Computed properties of Hg4STe3 (Pmm2)

The starting structure is that of Hg2SSe (P-4m2), with Se replaced by Te and half of the S replaced by Te in one ordered arrangement.

Method
Structure relaxed by PBEsol in a DFT program. Relaxed separately: the machine-learned potential SevenNet-l3i5 and r2SCAN+D3(BJ)-ATM.

Computing times, on virtual CPUs of a shared Intel Xeon (Granite Rapids) server
Method | k-points | One run
PBEsol | 6×3×5 | 2.6 min on 1 CPU
r2SCAN+D3(BJ)-ATM | 6×3×5 | 84 s on 1 CPU
HSE03 | 4×2×3 | 3.2 min on 2 CPUs
SevenNet-l3i5 | n/a | under 1 s on 1 CPU
One run is the wall time to compute the 8-atom cell from scratch, at fixed geometry with those k-points, plus any analysis of its bands, orbitals and charges, which differs between methods.

The formation energy's elemental references include the S8 molecule.

Structure
The crystal is orthorhombic, Pmm2 (No. 25), with a = 4.495 Å, b = 9.015 Å, c = 6.317 Å. Its sites are S 1d (1/2, 1/2, 0.000); Te 1c (1/2, 0, 0.999), 2g (0, 0.262, 0.499); Hg 1a (0, 0, 0.265), 2h (1/2, 0.268, 0.764), 1b (0, 1/2, 0.210).

Properties
Formation energy (eV/atom): PBEsol gives −0.143, SevenNet-l3i5 gives −0.142, r2SCAN+D3(BJ)-ATM gives −0.184
Volume per atom (Å³): PBEsol gives 32.00, SevenNet-l3i5 gives 34.24, r2SCAN+D3(BJ)-ATM gives 32.46
Bulk modulus (GPa): PBEsol gives 45

It has no band gap in PBEsol.

Stability
At 0 K, PBEsol finds no imaginary vibration at the zone centre, though SevenNet-l3i5 finds a vibration that is very soft or unstable.